Computed properties of Mg2TaSe3 (P-3m1)

Mg2TaSe3 was modelled from Mg2VO3 (P-3m1) by replacing V by Ta, then replacing O by Se.

We optimised the atoms and lattice with plane-wave r2SCAN in VASP, keeping the symmetry. We then ran the hybrid HSE06 (VASP) on the result. For comparison we relaxed it with PBEsol (VASP).

Computing times, on virtual CPUs of a shared Intel Xeon server
Method | k-points | One run
r2SCAN (VASP) | 12×12×4 | not given
r2SCAN (GPAW) | 12×12×4 | 3.8 min on 8 CPUs
PBEsol (VASP) | 12×12×4 | not given
rSCAN (GPAW) | 12×12×4 | 5.6 min on 4 CPUs
r2SCAN-L (VASP) | 12×12×4 | not given
HSE06 (VASP) | 10×10×4 | not given
sX-LDA (VASP) | 10×10×4 | not given
RPA@r2SCAN (VASP) | n/a | not given
One run is the wall time to compute the 6-atom cell from scratch, at fixed geometry with those k-points, plus any analysis of its bands, orbitals and charges, which differs between methods. HSE06 (VASP) takes its exact exchange from every second k-point along each axis. sX-LDA (VASP) takes its exact exchange from every second k-point along each axis. The RPA's time for a cell covers about twenty starts of its program, on the primitive cell and several k-meshes, which count as one run.

A machine-learned potential finds that this structure, once disturbed, distorts and gains at least 123 meV per atom. HSE06 tends to make a metal's bands too wide and its moments too large, so a GGA is often nearer to measurement. The density of states is a broadened average over interpolated bands, and can be 20% or more from the value at the Fermi level itself.

Property | r2SCAN | HSE06 | PBEsol
Formation energy (eV/atom) | −0.864 | n/a | −0.762
Volume per atom (Å³) | 19.29 | n/a | 19.04
Bulk modulus (GPa) | 87 | n/a | 83
Density of states at E_F (states/eV per atom) | 0.33 | 0.26 | 0.39
Shear modulus (GPa) | 45 | n/a | 44
Debye temperature from elasticity (K) | 320 | n/a | 316

It has no band gap in r2SCAN, and the states at the Fermi level are mainly Ta d. It has none in HSE06 or sX-LDA either.

At 0 K, PBEsol finds no imaginary vibration at the zone centre, though the machine-learned potential SevenNet-0 finds it unstable, with imaginary vibration in a supercell of 24 atoms (down to 107i cm⁻¹). The RPA's numerical error is about 5 meV per atom in a crystal with a clear gap and 15 in one without, or at times three times that, so it doesn't resolve smaller differences. In RPA@r2SCAN (VASP), at the r2SCAN geometry, this crystal's formation energy from the elements is −0.930 eV/atom.

data_Mg2TaSe3
_symmetry_space_group_name_H-M 'P-3m1'
_symmetry_Int_Tables_number 164
_cell_length_a 3.645
_cell_length_b 3.645
_cell_length_c 10.061
_cell_angle_alpha 90
_cell_angle_beta 90
_cell_angle_gamma 120
loop_
_atom_site_label
_atom_site_fract_x
_atom_site_fract_y
_atom_site_fract_z
Se1 0 0 0.5
Se2 0.6667 0.3333 0.1679
Mg1 0.3333 0.6667 0.3389
Ta1 0 0 0